Relaxed structures from a DFT study of SnO2 (P42/mnm) with W on 3.12% of the Sn sites (8.6×10²⁰ cm⁻³); periodic array of neutral dopants, at the undoped r2SCAN lattice

They can include metastable forms, forms that only their symmetry keeps from distorting, and reference structures, such as a clean host or a free molecule. Many lattices were held, and may come from another functional.

A doped cell (64 O, 31 Sn and 1 W atoms, net moment 1 μB), relaxed in r2SCAN on the undoped crystal's lattice:
96
Lattice="9.5187 0 6.4018 0 9.5187 6.4018 -9.5187 0 6.4018" pbc="T T T"
W 0 0 0
O -0.895 0.895 1.54
Sn -4.759 0 3.201
Sn 0 0 3.22
Sn 4.759 0 3.201
O -3.289 1.443 3.195
O 1.45 1.45 3.193
O -1.443 3.289 3.195
Sn 0 4.759 3.201
O -5.702 0.92 4.808
O -0.927 0.927 4.803
O 3.835 0.924 4.798
Sn -2.38 2.38 4.802
Sn 2.38 2.38 4.805
O 0.924 3.835 4.798
O -0.92 5.702 4.808
Sn 0 0 6.402
Sn 4.754 0.003 6.402
O -8.137 1.381 6.402
O 6.219 1.45 6.402
O -3.309 1.457 6.402
O 1.454 1.454 6.402
O -6.235 3.284 6.402
O -1.457 3.309 6.402
O 3.305 3.305 6.402
Sn -4.759 4.759 6.402
Sn 0.003 4.754 6.402
Sn 4.759 4.759 6.402
O -3.284 6.235 6.402
O 1.45 6.219 6.402
O -1.381 8.137 6.402
O 0.895 8.624 7.942
O -5.702 0.92 7.995
O -0.927 0.927 8
O 3.835 0.924 8.006
Sn -7.133 2.386 8.016
Sn -2.38 2.38 8.001
Sn 2.38 2.38 7.999
Sn 7.134 2.384 7.997
O -3.836 3.836 8
O 0.924 3.835 8.006
O 5.685 3.834 8.002
O -5.683 5.683 8
O -0.92 5.702 7.995
O 3.834 5.685 8.002
Sn -2.386 7.133 8.016
Sn 2.384 7.134 7.997
Sn 0 0 9.584
O -3.289 1.443 9.609
O 1.45 1.45 9.61
O -6.213 3.305 9.608
O -1.443 3.289 9.609
O 3.305 3.305 9.598
Sn -4.759 4.759 9.606
Sn 0 4.759 9.603
Sn 4.759 4.759 9.599
O -3.305 6.213 9.608
O 1.443 6.23 9.596
O 6.213 6.213 9.598
O -1.45 8.069 9.595
O 3.289 8.076 9.596
Sn -2.384 2.384 11.208
Sn 2.386 2.386 11.189
O -3.834 3.834 11.203
O 0.92 3.817 11.21
O 5.683 3.836 11.205
O -5.685 5.685 11.203
O -0.924 5.684 11.2
O 3.836 5.683 11.205
Sn -7.134 7.134 11.208
Sn -2.38 7.139 11.207
Sn 2.38 7.138 11.204
Sn 7.133 7.133 11.189
O -3.835 8.595 11.2
O 0.927 8.592 11.205
O 5.702 8.599 11.21
O -0.895 0.895 11.263
O -1.45 3.3 12.804
Sn -0.003 4.765 12.804
O -3.305 6.214 12.804
O 1.457 6.209 12.804
O -6.219 8.069 12.804
O -1.454 8.065 12.804
O 3.309 8.062 12.804
Sn -4.754 9.516 12.804
O 0.92 3.817 14.397
O -0.924 5.684 14.407
Sn -2.38 7.139 14.4
Sn 2.38 7.138 14.403
O -3.835 8.595 14.407
O 0.927 8.592 14.402
O 5.702 8.599 14.397
O 1.443 6.23 16.011
O -1.45 8.069 16.012
O 3.289 8.076 16.011
O 0.895 8.624 17.665
